Relaxed structures: AuZn

In AuZn, every Au atom was replaced by Cu, Y or La. Each began in the structure of AuZn, and the atoms and the lattice relaxed within its symmetry.

CuZn (Pm-3m), unstable to distortion according to a learned potential, relaxed in PBEsol (VASP):
{"group": "Pm-3m", "cell": {"a": 2.914}, "sites": [["Cu", "1a", 0, 0, 0], ["Zn", "1b", 0.5, 0.5, 0.5]]}

CuZn (Pm-3m), held on the lattice of AuZn, relaxed in PBEsol (VASP):
{"group": "Pm-3m", "cell": {"a": 3.13}, "sites": [["Cu", "1a", 0, 0, 0], ["Zn", "1b", 0.5, 0.5, 0.5]]}

CuZn (Pm-3m), held on the lattice of AuZn, relaxed in r2SCAN (GPAW):
{"group": "Pm-3m", "cell": {"a": 3.159}, "sites": [["Cu", "1a", 0, 0, 0], ["Zn", "1b", 0.5, 0.5, 0.5]]}
